Relaxed structures: GeSi4C5

In GeSi4C5, one Ge atom in 4 was replaced by Al, In or Sb. All runs used one cell of 40 atoms, in which the atoms and the lattice relaxed.

Al substituting for Ge in GeSi4C5 (P3m1), 1 in 4, relaxed in PBEsol (Quantum ESPRESSO):
{"group": "P3m1", "cell": {"a": 6.204, "c": 12.767}, "sites": [["Al", "1a", 0, 0, 0.8033], ["C", "1a", 0, 0, 0.5463], ["C", "1a", 0, 0, 0.9586], ["C", "1b", "1/3", "2/3", 0.3502], ["C", "1c", "2/3", "1/3", 0.1522], ["C", "1c", "2/3", "1/3", 0.7435], ["C", "3d", 0.0003, 0.5002, 0.9561], ["C", "3d", 0.1672, 0.3345, 0.153], ["C", "3d", 0.1681, 0.3363, 0.7423], ["C", "3d", 0.3335, 0.1667, 0.3494], ["C", "3d", 0.5003, 0.0006, 0.5463], ["Ge", "3d", 0.0011, 0.5006, 0.8009], ["Si", "1a", 0, 0, 0.3982], ["Si", "1b", "1/3", "2/3", 0.202], ["Si", "1c", "2/3", "1/3", 0.0042], ["Si", "1c", "2/3", "1/3", 0.5955], ["Si", "3d", 0.1655, 0.3309, 0.0047], ["Si", "3d", 0.167, 0.3339, 0.5962], ["Si", "3d", 0.3331, 0.1666, 0.2013], ["Si", "3d", 0.5001, 0.0002, 0.3983]]}

In substituting for Ge in GeSi4C5 (P3m1), 1 in 4, relaxed in PBEsol (Quantum ESPRESSO):
{"group": "P3m1", "cell": {"a": 6.233, "c": 12.853}, "sites": [["C", "1a", 0, 0, 0.5459], ["C", "1a", 0, 0, 0.9717], ["C", "1b", "1/3", "2/3", 0.3514], ["C", "1c", "2/3", "1/3", 0.152], ["C", "1c", "2/3", "1/3", 0.7431], ["C", "3d", 0.0009, 0.5005, 0.9562], ["C", "3d", 0.1684, 0.3369, 0.155], ["C", "3d", 0.1772, 0.3543, 0.7375], ["C", "3d", 0.3335, 0.1667, 0.3489], ["C", "3d", 0.501, 0.002, 0.5444], ["Ge", "3d", 0.0007, 0.5004, 0.8001], ["In", "1a", 0, 0, 0.8072], ["Si", "1a", 0, 0, 0.3976], ["Si", "1b", "1/3", "2/3", 0.2047], ["Si", "1c", "2/3", "1/3", 0.0041], ["Si", "1c", "2/3", "1/3", 0.5946], ["Si", "3d", 0.1673, 0.3346, 0.008], ["Si", "3d", 0.1682, 0.3364, 0.5931], ["Si", "3d", 0.3334, 0.1667, 0.2016], ["Si", "3d", 0.5005, 0.0011, 0.3977]]}

Sb substituting for Ge in GeSi4C5 (P3m1), 1 in 4, relaxed in PBEsol (Quantum ESPRESSO):
{"group": "P3m1", "cell": {"a": 6.25, "c": 12.772}, "sites": [["C", "1a", 0, 0, 0.5472], ["C", "1a", 0, 0, 0.9657], ["C", "1b", "1/3", "2/3", 0.351], ["C", "1c", "2/3", "1/3", 0.1532], ["C", "1c", "2/3", "1/3", 0.7432], ["C", "3d", 0.0001, 0.5001, 0.9564], ["C", "3d", 0.1673, 0.3346, 0.1546], ["C", "3d", 0.1744, 0.3488, 0.7397], ["C", "3d", 0.3332, 0.1666, 0.35], ["C", "3d", 0.5006, 0.0012, 0.5457], ["Ge", "3d", 0.5007, 0.0014, 0.8004], ["Sb", "1a", 0, 0, 0.8012], ["Si", "1a", 0, 0, 0.3973], ["Si", "1b", "1/3", "2/3", 0.2039], ["Si", "1c", "2/3", "1/3", 0.0061], ["Si", "1c", "2/3", "1/3", 0.5935], ["Si", "3d", 0.168, 0.336, 0.5908], ["Si", "3d", 0.1693, 0.3386, 0.0086], ["Si", "3d", 0.3336, 0.1668, 0.2025], ["Si", "3d", 0.5004, 0.0007, 0.3971]]}
